Relaxed structures: WVO4

Biaxial strain was applied to WVO4 in the (010) plane. Positive strain is tensile. Indices refer to the conventional cell of the ordered crystal (Cmmm). On the tetragonal axes of the simpler crystal in which V and W aren't told apart, (010) is of the type {110}. The atoms and the rest of the lattice relaxed, so that the only stress is the imposed one.

WVO4 (Cmmm), -1% biaxial strain in the (010) plane, spin-polarized, relaxed in PBE (VASP):
{"group": "Cmmm", "cell": {"a": 6.578, "b": 6.88, "c": 2.833}, "sites": [["O", "4h", 0.2068, 0, 0.5], ["O", "4i", 0, 0.2897, 0], ["V", "2a", 0, 0, 0], ["W", "2c", 0, 0.5, 0.5]]}

WVO4 (Cmmm), -0.5% biaxial strain in the (010) plane, spin-polarized, relaxed in PBE (VASP):
{"group": "Cmmm", "cell": {"a": 6.611, "b": 6.867, "c": 2.847}, "sites": [["O", "4h", 0.2072, 0, 0.5], ["O", "4i", 0, 0.2902, 0], ["V", "2a", 0, 0, 0], ["W", "2c", 0, 0.5, 0.5]]}

WVO4 (Cmmm), +0.5% biaxial strain in the (010) plane, spin-polarized, relaxed in PBE (VASP):
{"group": "Cmmm", "cell": {"a": 6.678, "b": 6.84, "c": 2.876}, "sites": [["O", "4h", 0.2082, 0, 0.5], ["O", "4i", 0, 0.2915, 0], ["V", "2a", 0, 0, 0], ["W", "2c", 0, 0.5, 0.5]]}

WVO4 (Cmmm), +1% biaxial strain in the (010) plane, spin-polarized, relaxed in PBE (VASP):
{"group": "Cmmm", "cell": {"a": 6.711, "b": 6.826, "c": 2.89}, "sites": [["O", "4h", 0.2087, 0, 0.5], ["O", "4i", 0, 0.2921, 0], ["V", "2a", 0, 0, 0], ["W", "2c", 0, 0.5, 0.5]]}

WVO4 (Cmmm), +1% biaxial strain in the (010) plane, other dimensions held, spin-polarized, relaxed in PBE (VASP):
{"group": "Cmmm", "cell": {"a": 6.711, "b": 6.854, "c": 2.89}, "sites": [["O", "4h", 0.2087, 0, 0.5], ["O", "4i", 0, 0.2925, 0], ["V", "2a", 0, 0, 0], ["W", "2c", 0, 0.5, 0.5]]}
